Relaxed structures: Bi4Si3O12

In Bi4Si3O12, one Si atom in 6 was replaced by Mg, Pd or Cd. All runs used one cell of 38 atoms, in which the atoms and the lattice relaxed.

Mg substituting for Si in Bi4Si3O12 (I-43d), 1 in 6, spin-polarized, relaxed in r2SCAN:
{"group": "I-4", "cell": {"a": 10.385, "c": 10.282}, "sites": [["Bi", "8g", 0.0841, 0.8268, 0.7897], ["Bi", "8g", 0.0919, 0.6678, 0.4674], ["Mg", "2b", 0, 0, 0.5], ["O", "8g", 0.0297, 0.8655, 0.1956], ["O", "8g", 0.0447, 0.6295, 0.0749], ["O", "8g", 0.0712, 0.8514, 0.586], ["O", "8g", 0.0812, 0.6026, 0.6652], ["O", "8g", 0.1809, 0.2053, 0.9842], ["O", "8g", 0.2064, 0.2889, 0.2431], ["Si", "2d", 0, 0.5, 0.75], ["Si", "8g", 0.1223, 0.7538, 0.134]]}

Mg substituting for Si in Bi4Si3O12 (I-43d), 1 in 6, spin-polarized, relaxed in PBEsol:
{"group": "I-4", "cell": {"a": 10.363, "c": 10.236}, "sites": [["Bi", "8g", 0.0813, 0.8252, 0.7902], ["Bi", "8g", 0.0923, 0.6671, 0.4653], ["Mg", "2b", 0, 0, 0.5], ["O", "8g", 0.03, 0.8672, 0.1985], ["O", "8g", 0.0465, 0.6279, 0.0761], ["O", "8g", 0.0719, 0.8496, 0.5844], ["O", "8g", 0.0866, 0.6008, 0.6659], ["O", "8g", 0.1777, 0.2028, 0.986], ["O", "8g", 0.2078, 0.2882, 0.241], ["Si", "2d", 0, 0.5, 0.75], ["Si", "8g", 0.1224, 0.7548, 0.1346]]}

Pd substituting for Si in Bi4Si3O12 (I-43d), 1 in 6, spin-polarized, relaxed in r2SCAN:
{"group": "I-4", "cell": {"a": 10.488, "c": 10.068}, "sites": [["Bi", "8g", 0.0886, 0.662, 0.4555], ["Bi", "8g", 0.0902, 0.8316, 0.7878], ["O", "8g", 0.0324, 0.8656, 0.1972], ["O", "8g", 0.0433, 0.6362, 0.07], ["O", "8g", 0.0632, 0.6146, 0.6629], ["O", "8g", 0.1084, 0.8656, 0.5652], ["O", "8g", 0.1747, 0.2026, 0.9938], ["O", "8g", 0.2081, 0.2864, 0.251], ["Pd", "2b", 0, 0, 0.5], ["Si", "2d", 0, 0.5, 0.75], ["Si", "8g", 0.1227, 0.7576, 0.1272]]}

Pd substituting for Si in Bi4Si3O12 (I-43d), 1 in 6, spin-polarized, relaxed in PBEsol:
{"group": "I-4", "cell": {"a": 10.441, "c": 10.022}, "sites": [["Bi", "8g", 0.0867, 0.6644, 0.453], ["Bi", "8g", 0.0877, 0.831, 0.7873], ["O", "8g", 0.0336, 0.867, 0.1994], ["O", "8g", 0.0436, 0.6339, 0.0696], ["O", "8g", 0.0625, 0.6172, 0.6633], ["O", "8g", 0.1116, 0.866, 0.5619], ["O", "8g", 0.173, 0.2013, 0.9961], ["O", "8g", 0.2073, 0.2864, 0.2501], ["Pd", "2b", 0, 0, 0.5], ["Si", "2d", 0, 0.5, 0.75], ["Si", "8g", 0.1226, 0.7575, 0.1265]]}

Cd substituting for Si in Bi4Si3O12 (I-43d), 1 in 6, spin-polarized, relaxed in r2SCAN:
{"group": "I-4", "cell": {"a": 10.499, "c": 10.292}, "sites": [["Bi", "8g", 0.0857, 0.8262, 0.7973], ["Bi", "8g", 0.0964, 0.6589, 0.4715], ["Cd", "2b", 0, 0, 0.5], ["O", "8g", 0.0279, 0.8644, 0.1992], ["O", "8g", 0.0494, 0.6303, 0.0815], ["O", "8g", 0.0631, 0.8305, 0.5927], ["O", "8g", 0.0812, 0.3997, 0.8357], ["O", "8g", 0.1784, 0.2023, 0.981], ["O", "8g", 0.2115, 0.2869, 0.2387], ["Si", "2d", 0, 0.5, 0.75], ["Si", "8g", 0.1231, 0.7557, 0.1392]]}

Cd substituting for Si in Bi4Si3O12 (I-43d), 1 in 6, spin-polarized, relaxed in PBEsol (doubtful):
{"group": "I-4", "cell": {"a": 10.422, "c": 10.241}, "sites": [["Bi", "8g", 0.0749, 0.8268, 0.8001], ["Bi", "8g", 0.0966, 0.6567, 0.4676], ["Cd", "2b", 0, 0, 0.5], ["O", "8g", 0.0321, 0.8682, 0.2026], ["O", "8g", 0.0441, 0.822, 0.5953], ["O", "8g", 0.0514, 0.6263, 0.0903], ["O", "8g", 0.0649, 0.3878, 0.8392], ["O", "8g", 0.1782, 0.1994, 0.9835], ["O", "8g", 0.213, 0.2808, 0.2366], ["Si", "2d", 0, 0.5, 0.75], ["Si", "8g", 0.1256, 0.7551, 0.1418]]}
